Relaxed structures: IrCoAl2

Films of IrCoAl2 with (110) faces were cut to different thicknesses. Each has the bulk's composition, and bare surfaces. The in-plane lattice was held at the bulk's, and all atoms relaxed.

The (110) surface of IrCoAl2 (Fm-3m), 4.1 Å film, relaxed in PBEsol:
8
Lattice="4.1283 0 0 0 5.8382 0 0 0 15.0642" pbc="T T F"
Al 0 1.497 6.42
Al 0 4.341 6.42
Ir 2.064 0 6.552
Co 2.064 2.919 6.631
Co 0 0 8.433
Ir 0 2.919 8.512
Al 2.064 1.422 8.645
Al 2.064 4.416 8.645

The (110) surface of IrCoAl2 (Fm-3m), 8.3 Å film, relaxed in PBEsol:
16
Lattice="4.1283 0 0 0 5.8382 0 0 0 19.1925" pbc="T T F"
Al 0 1.477 6.399
Al 0 4.361 6.399
Ir 2.064 0 6.572
Co 2.064 2.919 6.629
Co 0 0 8.589
Al 2.064 1.449 8.564
Ir 0 2.919 8.578
Al 2.064 4.389 8.564
Ir 2.064 0 10.615
Al 0 1.47 10.628
Co 2.064 2.919 10.603
Al 0 4.369 10.628
Co 0 0 12.564
Ir 0 2.919 12.621
Al 2.064 1.442 12.794
Al 2.064 4.396 12.794

The (110) surface of IrCoAl2 (Fm-3m), 12.4 Å film, relaxed in PBEsol:
24
Lattice="4.1283 0 0 0 5.8382 0 0 0 23.3208" pbc="T T F"
Al 0 1.478 6.388
Al 0 4.36 6.388
Ir 2.064 0 6.571
Co 2.064 2.919 6.632
Al 2.064 1.451 8.549
Al 2.064 4.388 8.549
Co 0 0 8.608
Ir 0 2.919 8.59
Ir 2.064 0 10.635
Al 0 1.461 10.62
Co 2.064 2.919 10.638
Al 0 4.377 10.62
Co 0 0 12.683
Al 2.064 1.458 12.7
Ir 0 2.919 12.686
Al 2.064 4.38 12.7
Ir 2.064 0 14.73
Co 2.064 2.919 14.712
Al 0 1.469 14.772
Al 0 4.37 14.772
Co 0 0 16.689
Ir 0 2.919 16.75
Al 2.064 1.441 16.932
Al 2.064 4.397 16.932

The (110) surface of IrCoAl2 (Fm-3m), 16.5 Å film, relaxed in PBEsol:
32
Lattice="4.1283 0 0 0 5.8382 0 0 0 27.4491" pbc="T T F"
Al 0 1.477 6.383
Al 0 4.361 6.383
Ir 2.064 0 6.571
Co 2.064 2.919 6.636
Al 2.064 1.449 8.548
Al 2.064 4.389 8.548
Co 0 0 8.614
Ir 0 2.919 8.591
Ir 2.064 0 10.643
Al 0 1.462 10.616
Co 2.064 2.919 10.65
Al 0 4.376 10.616
Co 0 0 12.702
Al 2.064 1.46 12.69
Ir 0 2.919 12.697
Al 2.064 4.378 12.69
Co 2.064 2.919 14.748
Ir 2.064 0 14.752
Al 0 1.459 14.759
Al 0 4.379 14.759
Co 0 0 16.799
Al 2.064 1.457 16.833
Ir 0 2.919 16.806
Al 2.064 4.381 16.833
Co 2.064 2.919 18.835
Ir 2.064 0 18.859
Al 0 1.47 18.901
Al 0 4.368 18.901
Co 0 0 20.813
Ir 0 2.919 20.878
Al 2.064 1.442 21.067
Al 2.064 4.396 21.067
